Ti4AlC2O (P-6m2)

Ti4AlC2O was modelled from Ti4GaC2S (P-6m2) by replacing S by O, then replacing Ga by Al.

The geometry is from r2SCAN (our DFT code, 500 eV cutoff) under symmetry constraints. Values from the hybrid HSE06 (our DFT code) and PBEsol (our DFT code) follow a separate relaxation.

Computing times, on virtual CPUs of a shared AMD EPYC server
Method | k-points | One run
r2SCAN (our DFT code) | 13×13×3 | 41 s on 1 CPU
PBEsol (our DFT code) | 13×13×3 | 28 s on 1 CPU
r2SCAN+rVV10 (our DFT code) | 13×13×3 | 31 s on 1 CPU
OFR2 (VASP) | 13×13×3 | not given
HSE06 (our DFT code) | 11×11×3 | 68 s on 4 CPUs
HISS (our DFT code) | 11×11×3 | 65 s on 4 CPUs
RPA@r2SCAN (VASP) | n/a | not given
PBEsol+DMFT (w2dynamics) | 20×20×4 | not given
One run is the wall time to compute the 8-atom cell from scratch, at fixed geometry with those k-points, plus any analysis of its bands, orbitals and charges, which differs between methods. The RPA's time for a cell covers about twenty starts of its program, on the primitive cell and several k-meshes, which count as one run. DMFT's k-points and times are for primitive cells, which can have fewer atoms, and one run covers its bands and all the iterations of its loop.

The formation energy's elemental references include diamond-cubic C. HSE06 tends to make a metal's bands too wide and its moments too large, so a GGA is often nearer to measurement. The density of states is a broadened average over interpolated bands, and can be 20% or more from the value at the Fermi level itself.

data_Ti4AlC2O
_symmetry_space_group_name_H-M 'P-6m2'
_symmetry_Int_Tables_number 187
_cell_length_a 3.019
_cell_length_b 3.019
_cell_length_c 12.016
_cell_angle_alpha 90
_cell_angle_beta 90
_cell_angle_gamma 120
loop_
_atom_site_label
_atom_site_fract_x
_atom_site_fract_y
_atom_site_fract_z
C1 0.3333 0.6667 0.2861
O1 0 0 0.5
Ti1 0.6667 0.3333 0.3823
Ti2 0 0 0.1892
Al1 0.6667 0.3333 0

Property | Method and value
Formation energy (eV/atom) | r2SCAN gives −1.419, HSE06 gives −1.381, PBEsol gives −1.337
Volume per atom (Å³) | r2SCAN gives 11.85, HSE06 gives 11.69, PBEsol gives 11.63
Bulk modulus (GPa) | r2SCAN gives 182, HSE06 gives 187, PBEsol gives 182
Density of states at E_F (states/eV per atom) | r2SCAN gives 0.36, HSE06 gives 0.26, PBEsol gives 0.37
Shear modulus (GPa) | r2SCAN gives 140, HSE06 gives 146, PBEsol gives 139
Debye temperature from elasticity (K) | r2SCAN gives 802, HSE06 gives 817, PBEsol gives 795

It has no band gap in r2SCAN, and the states at the Fermi level are mainly Ti d. It has none in HSE06 or HISS either. The machine-learned potential MACE-MPA-0 disagrees on the shear modulus, giving 88 GPa. Dynamical mean-field theory (PBEsol+DMFT in w2dynamics; U = 4.6 eV and J = 0.57 eV on Ti d; a static U of 8 eV on O p) describes the paramagnet at 600 K. Such results depend on U and J, and some true Mott insulators stay metals. The paramagnet is a Fermi liquid. It has a mass enhancement of 1.1 and no large unscreened d moment.

At 0 K, PBEsol finds no imaginary vibration at the zone centre. The RPA's numerical error is about 5 meV per atom in a crystal with a clear gap and 15 in one without, or at times three times that, so it doesn't resolve smaller differences. In RPA@r2SCAN (VASP), at the r2SCAN geometry, this crystal's formation energy from the elements is −1.311 eV/atom.